Relaxed structures: GaSb

In GaSb, a fraction x of the Ga atoms was replaced by In. Every composition used one cell of 8 atoms with 4 of these sites, and the atoms and the lattice relaxed.

InGa3Sb4 (P-43m), relaxed in PBEsol (VASP):
{"group": "P-43m", "cell": {"a": 6.218}, "sites": [["Ga", "3c", 0, 0.5, 0.5], ["In", "1a", 0, 0, 0], ["Sb", "4e", 0.2582, 0.2582, 0.2582]]}

InGaSb2 (P-4m2), relaxed in PBEsol (VASP):
{"group": "P-4m2", "cell": {"a": 4.459, "c": 6.347}, "sites": [["Ga", "1c", 0.5, 0.5, 0.5], ["In", "1a", 0, 0, 0], ["Sb", "2g", 0, 0.5, 0.2671]]}

In3GaSb4 (P-43m), relaxed in PBEsol (VASP):
{"group": "P-43m", "cell": {"a": 6.42}, "sites": [["Ga", "1b", 0.5, 0.5, 0.5], ["In", "3d", 0, 0, 0.5], ["Sb", "4e", 0.2589, 0.2589, 0.7411]]}
